Crystal record: Hf3Zr3O2 (P321)

Hf3Zr3O2 was modelled from Zr3O (P6322) by making a 1 + 1 superlattice of Zr and Hf (0001) planes.

Structure relaxed by PBEsol in the program VASP. Relaxed separately: the machine-learned potential SevenNet-l3i5.

Computing times, on virtual CPUs of a shared server
Method | k-points | One run
PBEsol (VASP) | 7×8×8 | 2.7 min on 1 CPU
revTPSS (VASP) | 7×8×8 | 4 min on 2 CPUs
SevenNet-l3i5 | n/a | under 1 s on 1 CPU
One run is the wall time to compute the 8-atom cell from scratch, at fixed geometry with those k-points, plus any analysis of its bands, orbitals and charges, which differs between methods.

The density of states is a broadened average over interpolated bands, and can be 20% or more from the value at the Fermi level itself.

The crystal is trigonal, P321 (No. 150), with a = 5.546 Å, c = 5.118 Å. Its sites are O 2d (1/3, 2/3, 0.258); Hf 3f (0, 0.6623, 1/2); Zr 3e (0, 0.3383, 0).

Property | Method and value
Formation energy (eV/atom) | PBEsol gives −1.479, SevenNet-l3i5 gives −1.376
Volume per atom (Å³) | PBEsol gives 17.04, SevenNet-l3i5 gives 17.93
Bulk modulus (GPa) | SevenNet-l3i5 gives 128
Density of states within 0.4 eV of E_F (states/eV per atom) | PBEsol gives 0.61

It has no band gap in PBEsol, and the states at the Fermi level are mainly Zr d and Hf d.

At 0 K, SevenNet-l3i5 finds no imaginary vibration in a supercell of 64 atoms.